Magnetic moments of Sc5Ni4Si2P4 (Immm)

The starting structure is that of Sc5Pd4Si6 (Immm), with Pd replaced by Ni, and the Si on one of its sites replaced by P.

VASP relaxed the atoms and the lattice in PBE, with PBE PAW potentials (Si, P, Sc_sv, Ni_pv), a 520 eV cutoff, Gaussian smearing of 0.1 eV and 7×7×7 k-points along the computed cell's own vectors. The spins are collinear and spin–orbit coupling is left out, so no moment has an orbital part. An atom's moment is the part within a sphere round it, so the atoms' moments needn't add up to the cell's. In a test, a search of spin orders like the one below ended with antiparallel spins for three in four known antiferromagnets, and with parallel ones for seven in eight ferromagnets.

Computing times, on virtual CPUs of a shared server
Method | k-points | Work | Runs | Total CPU time
PBE (VASP) | 7×7×7 | 1 cell of 15 atoms, relaxed | 4 | 3.9 h
A total includes any relaxation, mostly from another method's geometry, and further runs for band edges, spin states, other properties or references, whose cells and meshes can differ.

The PBE formation energy is against the pure elements, each relaxed by the same method, and has no fitted corrections. In a test on known compounds, such values lay typically 0.05 eV per atom from measured enthalpies, and over 0.18 in one case of ten. It doesn't show whether the crystal is stable against other compounds.

The crystal is orthorhombic (Immm). Its 15-atom cell in fractional coordinates:
a, b, c = 3.807, 8.135, 8.135 Å; α, β, γ = 73.58°, 76.47°, 103.53°
Si 0.5 0.4105 0.4105
Si 0.5 0.5895 0.5895
P 0.3661 0.7146 0.9825
P 0.6339 0.9825 0.7146
P 0.6339 0.2854 0.0175
P 0.3661 0.0175 0.2854
Sc 0 0 0
Sc 0 0.2697 0.2697
Sc 0 0.7303 0.7303
Sc 0.1812 0.6812 0.3188
Sc 0.8188 0.3188 0.6812
Ni 0.2723 0.4473 0.9028
Ni 0.7277 0.9028 0.4473
Ni 0.7277 0.5527 0.0972
Ni 0.2723 0.0972 0.5527

Spin moments in μB, in the same order of atoms:
PBE: 0.00 0.00 0.00 0.00 0.00 0.00 0.19 0.02 0.02 0.04 0.04 0.02 0.02 0.02 0.02

Net spin moment of the 15-atom cell: PBE gives 0.57 μB
Formation energy: PBE gives −0.976 eV/atom
Volume: PBE gives 14.83 Å³ per atom

In PBE the state given has parallel spins, and no gap or one of under 0.1 eV. Its spins started with sizes of 1.5 μB on Ni. The crystal was first relaxed from a start with parallel spins, and two other patterns of signs were then tried at that geometry. The first state is the one given. The nearest other had no atom with a moment of 0.1 μB or more, with a net moment of 0.00 μB for this cell, and lay 2 meV per atom of Ni above it. So small a difference leaves the true order open. The relaxation kept the symmetry of the atoms and their starting spins. Any distortions of under 0.02 Å were then averaged out.